Relaxed structures: MgAg

In MgAg, every Mg atom was replaced by Li, Ti, Zn or Cd. Each began in the structure of MgAg, and the atoms and the lattice relaxed within its symmetry.

TiAg (Pm-3m), held on the lattice of MgAg, spin-polarized, relaxed in PBEsol (VASP):
{"group": "Pm-3m", "cell": {"a": 3.282}, "sites": [["Ag", "1a", 0, 0, 0], ["Ti", "1b", 0.5, 0.5, 0.5]]}
